Computed properties of FeRh6Pt (P4/mmm)

The starting structure is a calculated one from the Alexandria database (agm005749270).

How was it computed?
Structure relaxed by r2SCAN in our DFT code. Relaxed separately: the hybrid HSE06 (our DFT code) and PBEsol (our DFT code).

Computing times, on virtual CPUs of a shared AMD EPYC server
Method | k-points | One run
r2SCAN (our DFT code) | 6×6×6 | 2.8 min on 2 CPUs
PBEsol (our DFT code) | 6×6×6 | 1.9 min on 1 CPU
r2SCAN-L (VASP) | 6×6×6 | not given
r2SCAN+rVV10 (our DFT code) | 6×6×6 | 58 s on 2 CPUs
HSE06 (our DFT code) | 6×6×6 | 3.2 min on 16 CPUs
PBEsol+DMFT (w2dynamics) | 10×8×8 | not given
One run is the wall time to compute the 16-atom cell from scratch, at fixed geometry with those k-points, plus any analysis of its bands, orbitals and charges, which differs between methods. DMFT's k-points and times are for primitive cells, which can have fewer atoms, and one run covers its bands and all the iterations of its loop.

r2SCAN tends to overstate a metal's moments. HSE06 tends to make a metal's bands too wide and its moments too large, so a GGA is often nearer to measurement. Bulk FeRh6Pt was computed with one antiparallel order, which can lower its symmetry. At its relaxed geometry under PBEsol, the parallel order ends about 85 meV per magnetic atom higher, and no other order was tried. That test may not hold for r2SCAN, which finds much larger moments.

Where are the atoms?
The crystal is tetragonal (P4/mmm). Its 16-atom cell in extended XYZ format, in Å:
16
Lattice="-5.3806 0 -3.8103 0 -5.3806 3.8103 -5.3806 0 3.8103" pbc="T T T"
Fe 0 0 0
Fe -5.381 0 0
Rh -5.381 -2.69 0
Rh -8.071 0 0
Rh -4.055 -4.055 1.905
Rh -6.706 -1.326 -1.905
Rh -6.706 -4.055 5.715
Rh -4.055 -1.326 1.905
Rh -5.381 -2.69 3.81
Rh -2.69 0 0
Rh -4.055 -4.055 5.715
Rh -6.706 -1.326 1.905
Rh -6.706 -4.055 1.905
Rh -4.055 -1.326 -1.905
Pt -2.69 -2.69 0
Pt -2.69 -2.69 3.81

What does the calculation predict?
Property | Method and value
Formation energy (eV/atom) | r2SCAN gives −0.055, PBEsol gives −0.027
Spin moment per atom (μB) | r2SCAN gives 0.00, HSE06 gives 0.16, PBEsol gives 0.00
Volume per atom (Å³) | r2SCAN gives 13.79, PBEsol gives 13.47
Bulk modulus (GPa) | r2SCAN gives 261, PBEsol gives 274

It has no band gap in r2SCAN, and the states at the Fermi level are mainly Rh d. It has none in HSE06 either. Dynamical mean-field theory (PBEsol+DMFT in w2dynamics; U = 6.6 eV and J = 0.82 eV on Fe d; U = 4.5 eV and J = 0.67 eV on Rh d) describes the paramagnet at 600 K. Such results depend on U and J. The paramagnet is a metal whose carriers scatter off the localised d electrons of Fe, so no mass enhancement is given. It has unscreened d moments of up to 2.5 μB.

What is known of its stability?
At 0 K, PBEsol finds no imaginary vibration at the zone centre.